W3NbGeSi7 (Cm)

W3NbGeSi7 was built from W3MoGeSi7 (Cm; itself made from WSi2 by substitution) by replacing Mo by Nb.

r2SCAN: meta-GGA DFT (VASP), gave the structure
PBEsol: plane-wave DFT (VASP), relaxed for itself
PET-OMat-S: machine-learned potential, relaxed for itself

Computing times, on virtual CPUs of a shared Intel Xeon server
Method | k-points | One run
r2SCAN (VASP) | 11×11×3 | not given
r2SCAN (GPAW) | 11×11×3 | 7.7 min on 8 CPUs
PBEsol (VASP) | 11×11×3 | not given
LAK (VASP) | 11×11×3 | not given
PET-OMat-S | n/a | under 1 s on 1 CPU
One run is the wall time to compute the 12-atom cell from scratch, at fixed geometry with those k-points, plus any analysis of its bands, orbitals and charges, which differs between methods.

The density of states is a broadened average over interpolated bands, and can be 20% or more from the value at the Fermi level itself.

data_W3NbGeSi7
_symmetry_space_group_name_H-M 'Cm'
_symmetry_Int_Tables_number 8
_cell_length_a 8.564
_cell_length_b 3.235
_cell_length_c 12.585
_cell_angle_alpha 90
_cell_angle_beta 106.94
_cell_angle_gamma 90
loop_
_atom_site_label
_atom_site_fract_x
_atom_site_fract_y
_atom_site_fract_z
Si1 0.2516 0 0.9184
Si2 0.5002 0 0.8364
Si3 0.0067 0 0.6723
Si4 0.7462 0 0.4081
Si5 0.9963 0 0.3299
Si6 0.4998 0 0.1649
Si7 0.7483 0 0.0826
Ge1 0.2523 0 0.5861
Nb1 0.4981 0 0.4979
W1 0.0002 0 0.001
W2 0.7529 0 0.7574
W3 0.2473 0 0.245

Property | Method and value
Formation energy (eV/atom) | r2SCAN gives −0.292, PBEsol gives −0.438, PET-OMat-S gives −0.320
Volume per atom (Å³) | r2SCAN gives 13.90, PBEsol gives 13.81, PET-OMat-S gives 14.17
Bulk modulus (GPa) | PET-OMat-S gives 196
Density of states within 0.4 eV of E_F (states/eV per atom) | r2SCAN gives 0.21, PBEsol gives 0.22

It has no band gap in r2SCAN, and the states at the Fermi level are mainly W d and Nb d.

At 0 K, PET-OMat-S finds no imaginary vibration in a supercell of 48 atoms.